Relaxed structures: Bi2Te3

In Bi2Te3, one Te atom in 21 (3-fold site) was replaced by P, Cl or I. All runs used one cell of 35 atoms, in which the atoms and the lattice relaxed.

P substituting for Te (3-fold site) in Bi2Te3 (R-3m), 1 in 21, relaxed in PBE+D3(BJ):
{"group": "R3", "cell": {"a": 11.507, "c": 30.275}, "sites": [["Bi", "3a", 0, 0, 0.2579], ["Bi", "3a", 0, 0, 0.4576], ["Bi", "9b", 0.0435, 0.2182, 0.1187], ["Bi", "9b", 0.0473, 0.2391, 0.9249], ["Bi", "9b", 0.1392, 0.7077, 0.2571], ["Bi", "9b", 0.1448, 0.7184, 0.4572], ["P", "3a", 0, 0, 0.0696], ["Te", "3a", 0, 0, 0.649], ["Te", "3a", 0, 0, 0.8575], ["Te", "9b", 0.0428, 0.2372, 0.5241], ["Te", "9b", 0.0503, 0.2395, 0.3152], ["Te", "9b", 0.0517, 0.2401, 0.7325], ["Te", "9b", 0.142, 0.7148, 0.8574], ["Te", "9b", 0.1423, 0.7148, 0.0657], ["Te", "9b", 0.146, 0.7133, 0.65]]}

Cl substituting for Te (3-fold site) in Bi2Te3 (R-3m), 1 in 21, relaxed in PBE+D3(BJ):
{"group": "R3", "cell": {"a": 11.696, "c": 29.811}, "sites": [["Bi", "3a", 0, 0, 0.0255], ["Bi", "3a", 0, 0, 0.8276], ["Bi", "9b", 0.0476, 0.2372, 0.4947], ["Bi", "9b", 0.0487, 0.2456, 0.6976], ["Bi", "9b", 0.1403, 0.7146, 0.8305], ["Bi", "9b", 0.1423, 0.7125, 0.027], ["Cl", "3a", 0, 0, 0.6497], ["Te", "3a", 0, 0, 0.2194], ["Te", "3a", 0, 0, 0.4278], ["Te", "9b", 0.0429, 0.2364, 0.093], ["Te", "9b", 0.0469, 0.2387, 0.3037], ["Te", "9b", 0.0473, 0.2373, 0.8858], ["Te", "9b", 0.1414, 0.7138, 0.4282], ["Te", "9b", 0.1423, 0.7163, 0.6368], ["Te", "9b", 0.1459, 0.7138, 0.2193]]}

I substituting for Te (3-fold site) in Bi2Te3 (R-3m), 1 in 21, relaxed in PBE+D3(BJ):
{"group": "R3", "cell": {"a": 11.732, "c": 29.932}, "sites": [["Bi", "3a", 0, 0, 0.2566], ["Bi", "3a", 0, 0, 0.4549], ["Bi", "9b", 0.0486, 0.2373, 0.9232], ["Bi", "9b", 0.0501, 0.2526, 0.1277], ["Bi", "9b", 0.1411, 0.7106, 0.456], ["Bi", "9b", 0.1441, 0.7191, 0.2586], ["I", "3a", 0, 0, 0.0686], ["Te", "3a", 0, 0, 0.6475], ["Te", "3a", 0, 0, 0.8565], ["Te", "9b", 0.045, 0.2377, 0.733], ["Te", "9b", 0.0452, 0.2362, 0.3144], ["Te", "9b", 0.0496, 0.2376, 0.5228], ["Te", "9b", 0.1421, 0.7151, 0.6464], ["Te", "9b", 0.1426, 0.7137, 0.8568], ["Te", "9b", 0.1429, 0.7157, 0.0663]]}
